Relaxed structures: HfTi4N5

A uniaxial stress strained HfTi4N5 along [11-20]. Positive strain is tensile. Indices refer to the conventional cell of the ordered crystal (R-3m). On the cubic axes of the simpler crystal in which Ti and Hf aren't told apart, [11-20] is of the type <110>. The atoms and the rest of the lattice relaxed, so that the only stress is the imposed one.

HfTi4N5 (R-3m), relaxed in PBE:
{"group": "R-3m", "cell": {"a": 3.057, "c": 37.228}, "sites": [["Hf", "3a", 0, 0, 0], ["N", "3b", 0, 0, 0.5], ["N", "6c", 0, 0, 0.1017], ["N", "6c", 0, 0, 0.2972], ["Ti", "6c", 0, 0, 0.1995], ["Ti", "6c", 0, 0, 0.4028]]}

HfTi4N5 (R-3m), -1.5% uniaxial strain along [11-20], relaxed in PBE:
{"group": "C2/m", "cell": {"a": 5.309, "b": 3.011, "c": 12.586, "beta": 97.92}, "sites": [["Hf", "2a", 0, 0, 0], ["N", "2d", 0, 0.5, 0.5], ["N", "4i", 0.1022, 0, 0.3051], ["N", "4i", 0.2037, 0.5, 0.1088], ["Ti", "4i", 0.0967, 0.5, 0.7918], ["Ti", "4i", 0.1991, 0, 0.5982]]}

HfTi4N5 (R-3m), -0.75% uniaxial strain along [11-20], relaxed in PBE:
{"group": "C2/m", "cell": {"a": 5.302, "b": 3.034, "c": 12.56, "beta": 98.01}, "sites": [["Hf", "2a", 0, 0, 0], ["N", "2d", 0, 0.5, 0.5], ["N", "4i", 0.1019, 0, 0.305], ["N", "4i", 0.2032, 0.5, 0.1086], ["Ti", "4i", 0.097, 0.5, 0.7917], ["Ti", "4i", 0.1993, 0, 0.5983]]}

HfTi4N5 (R-3m), +0.75% uniaxial strain along [11-20], relaxed in PBE:
{"group": "C2/m", "cell": {"a": 5.287, "b": 3.08, "c": 12.51, "beta": 98.17}, "sites": [["Hf", "2a", 0, 0, 0], ["N", "2d", 0, 0.5, 0.5], ["N", "4i", 0.1014, 0, 0.305], ["N", "4i", 0.2023, 0.5, 0.1082], ["Ti", "4i", 0.0974, 0.5, 0.7916], ["Ti", "4i", 0.1996, 0, 0.5984]]}

HfTi4N5 (R-3m), +1.5% uniaxial strain along [11-20], relaxed in PBE:
{"group": "C2/m", "cell": {"a": 5.28, "b": 3.102, "c": 12.487, "beta": 98.23}, "sites": [["Hf", "2a", 0, 0, 0], ["N", "2d", 0, 0.5, 0.5], ["N", "4i", 0.1012, 0, 0.305], ["N", "4i", 0.2019, 0.5, 0.108], ["Ti", "4i", 0.0976, 0.5, 0.7915], ["Ti", "4i", 0.1999, 0, 0.5985]]}

HfTi4N5 (R-3m), +1.5% uniaxial strain along [11-20], other dimensions held, relaxed in PBE:
{"group": "C2/m", "cell": {"a": 5.294, "b": 3.102, "c": 12.535, "beta": 98.09}, "sites": [["Hf", "2a", 0, 0, 0], ["N", "2d", 0, 0.5, 0.5], ["N", "4i", 0.1012, 0, 0.3049], ["N", "4i", 0.2018, 0.5, 0.1079], ["Ti", "4i", 0.0976, 0.5, 0.7916], ["Ti", "4i", 0.1999, 0, 0.5985]]}
